Relaxed structures: HfZrN2

The amount of Na in HfZrN2 was varied, by putting it in place of one Hf atom in cells of 36 and 16 atoms. In each cell the atoms and the lattice relaxed.

Na substituting for Hf in HfZrN2 (P-6m2), 11.1% Na, relaxed in PBE (VASP):
{"group": "R3m", "cell": {"a": 9.524, "c": 16.42}, "sites": [["Hf", "3a", 0, 0, 0.2767], ["Hf", "3a", 0, 0, 0.6119], ["Hf", "18c", 0.0002, 0.3371, 0.278], ["N", "9b", 0.2161, 0.4322, 0.527], ["N", "9b", 0.2164, 0.4327, 0.6957], ["N", "9b", 0.2209, 0.4418, 0.8634], ["N", "9b", 0.2209, 0.4418, 0.0254], ["N", "9b", 0.2218, 0.4436, 0.3595], ["N", "9b", 0.2221, 0.4443, 0.1954], ["Na", "3a", 0, 0, 0.9449], ["Zr", "9b", 0.1094, 0.2188, 0.7799], ["Zr", "9b", 0.1097, 0.2194, 0.11], ["Zr", "9b", 0.1099, 0.2198, 0.4432]]}

Na substituting for Hf in HfZrN2 (P-6m2), 25% Na, relaxed in PBE (VASP):
{"group": "Fmm2", "cell": {"a": 6.363, "b": 10.97, "c": 10.996}, "sites": [["Hf", "4a", 0, 0, 0.5792], ["Hf", "8d", 0.2421, 0, 0.3348], ["N", "8c", 0, 0.1205, 0.7495], ["N", "8c", 0, 0.128, 0.258], ["N", "16e", 0.2373, 0.1262, 0.4964], ["Na", "4a", 0, 0, 0.0839], ["Zr", "8b", 0.25, 0.25, 0.1652], ["Zr", "8c", 0, 0.2442, 0.9181]]}
